Relaxed structures: SrRh2SiGe

In SrRh2SiGe, one Si atom in 6 was replaced by Al, As or Sb. All runs used one cell of 30 atoms, in which the atoms and the lattice relaxed.

SrRh2SiGe (Cmme), relaxed in r2SCAN:
{"group": "Cmme", "cell": {"a": 6.019, "b": 6.031, "c": 9.944}, "sites": [["Ge", "4b", 0.25, 0, 0.5], ["Rh", "4a", 0.25, 0, 0], ["Rh", "4g", 0, 0.25, 0.6346], ["Si", "4g", 0, 0.25, 0.8808], ["Sr", "4g", 0, 0.25, 0.2505]]}

SrRh2SiGe (Cmme), relaxed in PBEsol:
{"group": "Cmme", "cell": {"a": 5.973, "b": 5.984, "c": 9.902}, "sites": [["Ge", "4b", 0.25, 0, 0.5], ["Rh", "4a", 0.25, 0, 0], ["Rh", "4g", 0, 0.25, 0.635], ["Si", "4g", 0, 0.25, 0.8799], ["Sr", "4g", 0, 0.25, 0.2502]]}

Al substituting for Si in SrRh2SiGe (Cmme), 1 in 6, relaxed in r2SCAN:
{"group": "Cmm2", "cell": {"a": 6.063, "b": 18.154, "c": 9.924}, "sites": [["Al", "2a", 0, 0, 0.8794], ["Ge", "4c", 0.25, 0.25, 0.4992], ["Ge", "8f", 0.2427, 0.4152, 0.4994], ["Rh", "2a", 0, 0, 0.6185], ["Rh", "2b", 0, 0.5, 0.3639], ["Rh", "4c", 0.25, 0.25, 0.0003], ["Rh", "4e", 0, 0.1661, 0.3665], ["Rh", "4e", 0, 0.3318, 0.6364], ["Rh", "8f", 0.2452, 0.4144, 0.0042], ["Si", "2b", 0, 0.5, 0.1168], ["Si", "4e", 0, 0.1666, 0.1188], ["Si", "4e", 0, 0.3332, 0.8827], ["Sr", "2a", 0, 0, 0.2502], ["Sr", "2b", 0, 0.5, 0.7506], ["Sr", "4e", 0, 0.1662, 0.7497], ["Sr", "4e", 0, 0.3318, 0.2494]]}

Al substituting for Si in SrRh2SiGe (Cmme), 1 in 6, relaxed in PBEsol:
{"group": "Cmm2", "cell": {"a": 6.015, "b": 18.007, "c": 9.888}, "sites": [["Al", "2a", 0, 0, 0.8781], ["Ge", "4c", 0.25, 0.25, 0.4993], ["Ge", "8f", 0.244, 0.4153, 0.4992], ["Rh", "2a", 0, 0, 0.6198], ["Rh", "2b", 0, 0.5, 0.3639], ["Rh", "4c", 0.25, 0.25, 0.0004], ["Rh", "4e", 0, 0.1662, 0.366], ["Rh", "4e", 0, 0.332, 0.6364], ["Rh", "8f", 0.2453, 0.4145, 0.0043], ["Si", "2b", 0, 0.5, 0.1181], ["Si", "4e", 0, 0.1667, 0.1198], ["Si", "4e", 0, 0.3332, 0.8817], ["Sr", "2a", 0, 0, 0.2494], ["Sr", "2b", 0, 0.5, 0.7508], ["Sr", "4e", 0, 0.1665, 0.7503], ["Sr", "4e", 0, 0.332, 0.2492]]}

Al substituting for Si in SrRh2SiGe (Cmme), 1 in 6, relaxed in HSE06:
{"group": "Cmm2", "cell": {"a": 6.052, "b": 18.096, "c": 9.865}, "sites": [["Al", "2a", 0, 0, 0.8781], ["Ge", "4c", 0.25, 0.25, 0.4974], ["Ge", "8f", 0.238, 0.4149, 0.5004], ["Rh", "2a", 0, 0, 0.6151], ["Rh", "2b", 0, 0.5, 0.3616], ["Rh", "4c", 0.25, 0.25, 0.9997], ["Rh", "4e", 0, 0.1649, 0.3669], ["Rh", "4e", 0, 0.3304, 0.6385], ["Rh", "8f", 0.2458, 0.4145, 0.0048], ["Si", "2b", 0, 0.5, 0.115], ["Si", "4e", 0, 0.1668, 0.1185], ["Si", "4e", 0, 0.3335, 0.8843], ["Sr", "2a", 0, 0, 0.2512], ["Sr", "2b", 0, 0.5, 0.7515], ["Sr", "4e", 0, 0.1651, 0.7494], ["Sr", "4e", 0, 0.3308, 0.2487]]}

Al substituting for Si in SrRh2SiGe (Cmme), 1 in 6, relaxed in HSE12s:
{"group": "Cmm2", "cell": {"a": 6.042, "b": 18.074, "c": 9.826}, "sites": [["Al", "2a", 0, 0, 0.879], ["Ge", "4c", 0.25, 0.25, 0.4975], ["Ge", "8f", 0.2384, 0.4148, 0.5004], ["Rh", "2a", 0, 0, 0.615], ["Rh", "2b", 0, 0.5, 0.362], ["Rh", "4c", 0.25, 0.25, 0.9997], ["Rh", "4e", 0, 0.1651, 0.3669], ["Rh", "4e", 0, 0.3305, 0.6383], ["Rh", "8f", 0.2456, 0.4145, 0.0048], ["Si", "2b", 0, 0.5, 0.1147], ["Si", "4e", 0, 0.1667, 0.1177], ["Si", "4e", 0, 0.3335, 0.8848], ["Sr", "2a", 0, 0, 0.2511], ["Sr", "2b", 0, 0.5, 0.7515], ["Sr", "4e", 0, 0.1652, 0.7497], ["Sr", "4e", 0, 0.3309, 0.2484]]}

As substituting for Si in SrRh2SiGe (Cmme), 1 in 6, relaxed in r2SCAN:
{"group": "Cmm2", "cell": {"a": 6.017, "b": 18.041, "c": 10.031}, "sites": [["As", "2a", 0, 0, 0.8713], ["Ge", "4c", 0.25, 0.25, 0.4993], ["Ge", "8f", 0.2452, 0.4145, 0.4988], ["Rh", "2a", 0, 0, 0.6205], ["Rh", "2b", 0, 0.5, 0.3665], ["Rh", "4c", 0.25, 0.25, 0.0001], ["Rh", "4e", 0, 0.1675, 0.3652], ["Rh", "4e", 0, 0.3312, 0.6367], ["Rh", "8f", 0.2493, 0.4163, 0.0031], ["Si", "2b", 0, 0.5, 0.1218], ["Si", "4e", 0, 0.1669, 0.1201], ["Si", "4e", 0, 0.3341, 0.8825], ["Sr", "2a", 0, 0, 0.2552], ["Sr", "2b", 0, 0.5, 0.7489], ["Sr", "4e", 0, 0.1657, 0.7503], ["Sr", "4e", 0, 0.3326, 0.2499]]}

As substituting for Si in SrRh2SiGe (Cmme), 1 in 6, relaxed in PBEsol:
{"group": "Cmm2", "cell": {"a": 5.97, "b": 17.891, "c": 9.991}, "sites": [["As", "2a", 0, 0, 0.8713], ["Ge", "4c", 0.25, 0.25, 0.4994], ["Ge", "8f", 0.2464, 0.4149, 0.4988], ["Rh", "2a", 0, 0, 0.6231], ["Rh", "2b", 0, 0.5, 0.366], ["Rh", "4c", 0.25, 0.25, 0.0001], ["Rh", "4e", 0, 0.1674, 0.3648], ["Rh", "4e", 0, 0.3316, 0.6366], ["Rh", "8f", 0.2495, 0.4164, 0.0028], ["Si", "2b", 0, 0.5, 0.1226], ["Si", "4e", 0, 0.167, 0.121], ["Si", "4e", 0, 0.334, 0.8812], ["Sr", "2a", 0, 0, 0.2542], ["Sr", "2b", 0, 0.5, 0.7491], ["Sr", "4e", 0, 0.166, 0.7505], ["Sr", "4e", 0, 0.3328, 0.2499]]}

As substituting for Si in SrRh2SiGe (Cmme), 1 in 6, relaxed in HSE06:
{"group": "Cmm2", "cell": {"a": 5.994, "b": 17.967, "c": 9.991}, "sites": [["As", "2a", 0, 0, 0.8715], ["Ge", "4c", 0.25, 0.25, 0.4974], ["Ge", "8f", 0.2422, 0.4137, 0.4998], ["Rh", "2a", 0, 0, 0.6188], ["Rh", "2b", 0, 0.5, 0.3664], ["Rh", "4c", 0.25, 0.25, 0.9988], ["Rh", "4e", 0, 0.167, 0.3639], ["Rh", "4e", 0, 0.3296, 0.639], ["Rh", "8f", 0.2498, 0.0832, 0.0035], ["Si", "2b", 0, 0.5, 0.1217], ["Si", "4e", 0, 0.167, 0.119], ["Si", "4e", 0, 0.3347, 0.8839], ["Sr", "2a", 0, 0, 0.2576], ["Sr", "2b", 0, 0.5, 0.7484], ["Sr", "4e", 0, 0.1647, 0.7498], ["Sr", "4e", 0, 0.332, 0.2494]]}

As substituting for Si in SrRh2SiGe (Cmme), 1 in 6, relaxed in HSE12s:
{"group": "Cmm2", "cell": {"a": 5.982, "b": 17.925, "c": 9.971}, "sites": [["As", "2a", 0, 0, 0.8711], ["Ge", "4c", 0.25, 0.25, 0.4965], ["Ge", "8f", 0.2404, 0.4133, 0.5003], ["Rh", "2a", 0, 0, 0.6165], ["Rh", "2b", 0, 0.5, 0.3669], ["Rh", "4c", 0.25, 0.25, 0.9986], ["Rh", "4e", 0, 0.1666, 0.3642], ["Rh", "4e", 0, 0.3287, 0.6394], ["Rh", "8f", 0.2498, 0.0832, 0.0038], ["Si", "2b", 0, 0.5, 0.1213], ["Si", "4e", 0, 0.1669, 0.1186], ["Si", "4e", 0, 0.3349, 0.8847], ["Sr", "2a", 0, 0, 0.258], ["Sr", "2b", 0, 0.5, 0.7489], ["Sr", "4e", 0, 0.1641, 0.7502], ["Sr", "4e", 0, 0.3317, 0.2484]]}

Sb substituting for Si in SrRh2SiGe (Cmme), 1 in 6, relaxed in r2SCAN:
{"group": "Cmm2", "cell": {"a": 6.061, "b": 18.182, "c": 10.04}, "sites": [["Ge", "4c", 0.25, 0.25, 0.4981], ["Ge", "8f", 0.2399, 0.4126, 0.4974], ["Rh", "2a", 0, 0, 0.6051], ["Rh", "2b", 0, 0.5, 0.3669], ["Rh", "4c", 0.25, 0.25, 0.0012], ["Rh", "4e", 0, 0.1675, 0.366], ["Rh", "4e", 0, 0.3299, 0.6372], ["Rh", "8f", 0.243, 0.4136, 0.0086], ["Sb", "2a", 0, 0, 0.8678], ["Si", "2b", 0, 0.5, 0.1237], ["Si", "4e", 0, 0.1676, 0.1214], ["Si", "4e", 0, 0.3337, 0.8831], ["Sr", "2a", 0, 0, 0.2563], ["Sr", "2b", 0, 0.5, 0.7442], ["Sr", "4e", 0, 0.1676, 0.7487], ["Sr", "4e", 0, 0.331, 0.2505]]}

Sb substituting for Si in SrRh2SiGe (Cmme), 1 in 6, relaxed in PBEsol:
{"group": "Cmm2", "cell": {"a": 6.014, "b": 18.032, "c": 9.999}, "sites": [["Ge", "4c", 0.25, 0.25, 0.4984], ["Ge", "8f", 0.2412, 0.4128, 0.4972], ["Rh", "2a", 0, 0, 0.6066], ["Rh", "2b", 0, 0.5, 0.3669], ["Rh", "4c", 0.25, 0.25, 0.0011], ["Rh", "4e", 0, 0.1676, 0.3654], ["Rh", "4e", 0, 0.3303, 0.6373], ["Rh", "8f", 0.2431, 0.4137, 0.0086], ["Sb", "2a", 0, 0, 0.8672], ["Si", "2b", 0, 0.5, 0.1247], ["Si", "4e", 0, 0.1677, 0.1222], ["Si", "4e", 0, 0.3337, 0.882], ["Sr", "2a", 0, 0, 0.2552], ["Sr", "2b", 0, 0.5, 0.7443], ["Sr", "4e", 0, 0.1679, 0.7491], ["Sr", "4e", 0, 0.3312, 0.2505]]}

Sb substituting for Si in SrRh2SiGe (Cmme), 1 in 6, relaxed in HSE06:
{"group": "Cmm2", "cell": {"a": 6.04, "b": 18.077, "c": 10.003}, "sites": [["Ge", "4c", 0.25, 0.25, 0.4947], ["Ge", "8f", 0.2345, 0.4114, 0.4992], ["Rh", "2a", 0, 0, 0.6013], ["Rh", "2b", 0, 0.5, 0.3674], ["Rh", "4c", 0.25, 0.25, 0.9994], ["Rh", "4e", 0, 0.1662, 0.365], ["Rh", "4e", 0, 0.3273, 0.6403], ["Rh", "8f", 0.2447, 0.4144, 0.0093], ["Sb", "2a", 0, 0, 0.866], ["Si", "2b", 0, 0.5, 0.1238], ["Si", "4e", 0, 0.1677, 0.1204], ["Si", "4e", 0, 0.3349, 0.885], ["Sr", "2a", 0, 0, 0.2591], ["Sr", "2b", 0, 0.5, 0.7443], ["Sr", "4e", 0, 0.1662, 0.7479], ["Sr", "4e", 0, 0.3299, 0.2491]]}

Sb substituting for Si in SrRh2SiGe (Cmme), 1 in 6, relaxed in HSE12s:
{"group": "Cmm2", "cell": {"a": 6.033, "b": 18.05, "c": 9.969}, "sites": [["Ge", "4c", 0.25, 0.25, 0.4942], ["Ge", "8f", 0.2342, 0.4111, 0.4994], ["Rh", "2a", 0, 0, 0.6003], ["Rh", "2b", 0, 0.5, 0.3684], ["Rh", "4c", 0.25, 0.25, 0.9992], ["Rh", "4e", 0, 0.1661, 0.3653], ["Rh", "4e", 0, 0.327, 0.6401], ["Rh", "8f", 0.2445, 0.4144, 0.0095], ["Sb", "2a", 0, 0, 0.8662], ["Si", "2b", 0, 0.5, 0.1237], ["Si", "4e", 0, 0.1676, 0.1197], ["Si", "4e", 0, 0.3349, 0.8857], ["Sr", "2a", 0, 0, 0.2589], ["Sr", "2b", 0, 0.5, 0.7447], ["Sr", "4e", 0, 0.166, 0.7485], ["Sr", "4e", 0, 0.3299, 0.2483]]}
